Relaxed structures: ScHfIrCo

In ScHfIrCo, a fraction x of the Hf atoms was replaced by Zr. Every composition used one cell of 16 atoms with 4 of these sites, and the atoms and the lattice relaxed.

Sc2HfZrIr2Co2 (P-4m2), relaxed in PBEsol (Quantum ESPRESSO):
{"group": "P-4m2", "cell": {"a": 4.482, "c": 6.341}, "sites": [["Co", "2g", 0, 0.5, 0.2476], ["Hf", "1b", 0.5, 0.5, 0], ["Ir", "2g", 0, 0.5, 0.7518], ["Sc", "1a", 0, 0, 0], ["Sc", "1c", 0.5, 0.5, 0.5], ["Zr", "1d", 0, 0, 0.5]]}

ScZrIrCo (F-43m), spin-polarized, relaxed in PBEsol (Quantum ESPRESSO):
{"group": "F-43m", "cell": {"a": 6.366}, "sites": [["Co", "4d", 0.25, 0.25, 0.75], ["Ir", "4c", 0.25, 0.25, 0.25], ["Sc", "4a", 0, 0, 0], ["Zr", "4b", 0, 0, 0.5]]}
